Relaxed structures: Pt2GeSi

Superlattices of Pt2GeSi and Pd2GeSi were built with (010) interfaces. Each has n planes of Pt and then n of Pd, and n was varied. Indices refer to the conventional cell of the ordered crystal (Pmn21). Each stands free: its atoms and lattice relaxed, so the two kinds of layer share one in-plane lattice. The two pure crystals are given unstrained, in the same structure.

PdPtGeSi (Pm), 1 + 1 superlattice, relaxed in PBE (VASP):
{"group": "Pm", "cell": {"a": 5.79, "b": 3.608, "c": 6.125, "beta": 90.13}, "sites": [["Ge", "1a", 0.9359, 0, 0.4177], ["Ge", "1b", 0.0631, 0.5, 0.9201], ["Pd", "1a", 0.2617, 0, 0.6907], ["Pd", "1b", 0.2582, 0.5, 0.3103], ["Pt", "1a", 0.7379, 0, 0.8035], ["Pt", "1b", 0.734, 0.5, 0.1934], ["Si", "1a", 0.439, 0, 0.0833], ["Si", "1b", 0.5701, 0.5, 0.5811]]}

PdPtGeSi (Pmn21), 2 + 2 superlattice, relaxed in PBE (VASP):
{"group": "Pmn2_1", "cell": {"a": 3.605, "b": 11.538, "c": 6.143}, "sites": [["Ge", "2a", 0, 0.2168, 0.4187], ["Ge", "2a", 0, 0.7181, 0.4204], ["Pd", "2a", 0, 0.1209, 0.8088], ["Pd", "2a", 0, 0.8842, 0.6894], ["Pt", "2a", 0, 0.3792, 0.6939], ["Pt", "2a", 0, 0.6191, 0.8054], ["Si", "2a", 0, 0.4664, 0.0824], ["Si", "2a", 0, 0.9674, 0.081]]}
